Monoclinic C7Si5 from first principles

C7Si5 was derived from Ge7Si5 (Pm; itself made from Ge by substitution) by replacing Ge by C.

The geometry is from r2SCAN (VASP, 520 eV cutoff) under symmetry constraints. Values from PBEsol (VASP) and the machine-learned potential PET-MAD-S 1.6 follow a separate relaxation.

Computing times, on virtual CPUs of a shared AMD EPYC server
Method | k-points | One run
r2SCAN (VASP) | 8×11×4 | 4 min on 2 CPUs
PBEsol (VASP) | 8×11×4 | 2.3 min on 1 CPU
MS-PBEl (VASP) | 8×11×4 | 2.4 min on 2 CPUs
PET-MAD-S 1.6 | n/a | under 1 s on 1 CPU
One run is the wall time to compute the 12-atom cell from scratch, at fixed geometry with those k-points, plus any analysis of its bands, orbitals and charges, which differs between methods.

The cell's proportions changed by 26% as it relaxed. The formation energy's elemental references include diamond-cubic C. The density of states is a broadened average over interpolated bands, and can be 20% or more from the value at the Fermi level itself.

data_C7Si5
_symmetry_space_group_name_H-M 'Pm'
_symmetry_Int_Tables_number 6
_cell_length_a 4.157
_cell_length_b 2.684
_cell_length_c 10.083
_cell_angle_alpha 90
_cell_angle_beta 90.67
_cell_angle_gamma 90
loop_
_atom_site_label
_atom_site_fract_x
_atom_site_fract_y
_atom_site_fract_z
Si1 0.7699 0.5 0.9824
Si2 0.0985 0 0.2907
Si3 0.623 0.5 0.3036
Si4 0.6031 0.5 0.54
Si5 0.1239 0 0.5456
C1 0.0652 0 0.9776
C2 0.4801 0.5 0.1206
C3 0.2695 0 0.1062
C4 0.9775 0 0.73
C5 0.755 0.5 0.7277
C6 0.4792 0.5 0.8346
C7 0.2551 0 0.841

Formation energy (eV/atom): r2SCAN gives 0.489, PBEsol gives 0.418, PET-MAD-S 1.6 gives 0.485
Volume per atom (Å³): r2SCAN gives 9.38, PBEsol gives 9.31, PET-MAD-S 1.6 gives 9.33
Bulk modulus (GPa): PET-MAD-S 1.6 gives 221
Density of states within 0.4 eV of E_F (states/eV per atom): r2SCAN gives 0.15, PBEsol gives 0.17

It has no band gap in r2SCAN, and the states at the Fermi level are mainly Si p and C p. The tight-binding model GFN1-xTB disagrees on the volume per atom, giving 10.08 Å³.

At 0 K, PET-MAD-S 1.6 finds no imaginary vibration at the zone centre. In r2SCAN it is unstable against its elements.